Relaxed structures: Cu2CdGeTe4

In Cu2CdGeTe4, one Te atom in 16 was replaced by As or Bi. All runs used one cell of 32 atoms, in which the atoms and the lattice relaxed.

As substituting for Te in Cu2CdGeTe4 (I-42m), 1 in 16, relaxed in r2SCAN:
32
Lattice="6.1295 6.1295 0 -6.1353 6.1353 -0.016 0.0124 6.1171 11.9877" pbc="T T T"
Cd -0.002 6.131 0.006
Ge -3.073 9.203 -0.002
Te -1.626 4.471 1.597
Te -4.533 7.72 1.605
Te 1.659 7.755 1.597
Te -1.59 10.663 1.605
Cu 0.008 3.058 2.979
Cu -3.063 6.11 2.955
Cu 3.071 6.121 2.979
Cu 0.019 9.192 2.955
Te 1.465 4.665 4.35
Te -1.439 7.568 4.315
Te 1.45 10.809 4.342
Te 4.682 7.577 4.356
Ge 0.006 6.124 5.994
Cd -3.052 9.181 6
Cd 3.063 9.195 6.02
Ge 0 12.259 6.006
Te 1.427 7.581 7.67
Te -1.437 10.79 7.673
Te 4.678 10.832 7.67
Te 1.469 13.696 7.673
Cu -3.087 12.241 8.99
Cu 0.018 15.346 8.99
Cu -0.096 9.114 9.108
Cu 3.145 12.355 9.108
As -1.624 7.753 10.284
Te 1.631 10.628 10.332
Te -1.613 13.872 10.329
Te -4.507 10.637 10.386
Cd -0.139 6.269 11.836
Ge -2.936 9.066 11.844

As substituting for Te in Cu2CdGeTe4 (I-42m), 1 in 16, relaxed in PBEsol:
32
Lattice="6.0755 6.0755 0 -6.0824 6.0824 -0.0152 0.0111 6.0644 11.8895" pbc="T T T"
Ge 3.035 3.041 0.013
Cd -0.002 6.078 0.006
Te -1.608 4.442 1.598
Te -4.507 7.643 1.607
Te 1.633 7.683 1.598
Te -1.567 10.583 1.607
Cu -3.039 6.059 2.932
Cu 0.016 9.114 2.932
Cu 0.006 3.034 2.955
Cu 3.041 6.07 2.955
Te 1.462 4.613 4.3
Te -1.438 7.514 4.264
Te 4.628 7.523 4.304
Te 1.444 10.707 4.294
Ge 0.005 6.071 5.944
Cd -3.026 9.102 5.951
Cd 3.034 9.117 5.971
Ge -0.005 12.156 5.959
Te 1.425 7.525 7.623
Te -1.434 10.684 7.628
Te 4.626 10.726 7.623
Te 1.467 13.585 7.628
Cu -3.061 12.134 8.917
Cu 0.017 15.212 8.917
Cu -0.081 9.041 9.027
Cu 3.11 12.232 9.027
As -1.597 7.673 10.175
Te 1.605 10.546 10.232
Te -1.59 13.741 10.229
Te -4.48 10.555 10.295
Cd -0.137 6.212 11.746
Ge -2.907 8.983 11.744

Bi substituting for Te in Cu2CdGeTe4 (I-42m), 1 in 16, relaxed in r2SCAN:
32
Lattice="6.1522 6.1522 0 -6.1945 6.1945 0.0022 -0.0233 6.1754 12.0807" pbc="T T T"
Ge -3.111 9.263 0.035
Cd -0.069 6.221 0.06
Te -1.687 4.563 1.669
Te -4.582 7.83 1.689
Te 1.589 7.839 1.669
Te -1.678 10.734 1.689
Cu -0.02 3.127 3.001
Cu -3.125 6.199 3.04
Cu 3.025 6.172 3.001
Cu -0.047 9.278 3.04
Te 4.676 7.629 4.329
Te 1.439 4.713 4.403
Te -1.495 7.647 4.406
Te 1.392 10.912 4.403
Ge -0.026 6.178 6.038
Cd 3.051 9.253 5.988
Ge -0.083 12.388 6.031
Cd -3.125 9.277 6.069
Te 1.491 7.59 7.69
Te 4.715 10.813 7.69
Te -1.479 10.892 7.723
Te 1.412 13.783 7.723
Cu 0.107 9.322 8.96
Cu 2.982 12.198 8.96
Cu -3.126 12.306 9.112
Cu -0.002 15.43 9.112
Bi -1.604 7.756 10.242
Te -1.694 13.998 10.426
Te -4.58 10.732 10.516
Te 1.566 10.739 10.501
Ge -3.051 9.203 12.045
Cd -0.066 6.218 12.07

Bi substituting for Te in Cu2CdGeTe4 (I-42m), 1 in 16, relaxed in PBEsol:
32
Lattice="6.0994 6.0994 0 -6.1358 6.1358 0.0039 -0.022 6.1214 11.9922" pbc="T T T"
Ge -3.077 9.176 0.036
Cd -0.073 6.173 0.057
Te -1.666 4.536 1.671
Te -4.554 7.75 1.692
Te 1.563 7.766 1.671
Te -1.651 10.654 1.692
Cu -0.02 3.107 2.978
Cu -3.101 6.144 3.021
Cu 2.992 6.12 2.978
Cu -0.045 9.201 3.021
Te 4.623 7.576 4.272
Te 1.438 4.662 4.358
Te -1.495 7.594 4.355
Te 1.39 10.808 4.365
Cd 3.028 9.171 5.943
Ge -0.027 6.127 5.993
Cd -3.094 9.194 6.029
Ge -0.085 12.283 5.991
Te 1.503 7.522 7.647
Te 4.677 10.695 7.647
Te -1.464 10.774 7.686
Te 1.425 13.663 7.686
Cu 0.133 9.237 8.89
Cu 2.962 12.066 8.89
Cu -3.087 12.183 9.049
Cu 0.016 15.286 9.049
Bi -1.586 7.685 10.138
Te -1.666 13.865 10.326
Te -4.548 10.648 10.434
Te 1.541 10.658 10.423
Cd -0.068 6.168 11.987
Ge -3.018 9.117 11.96
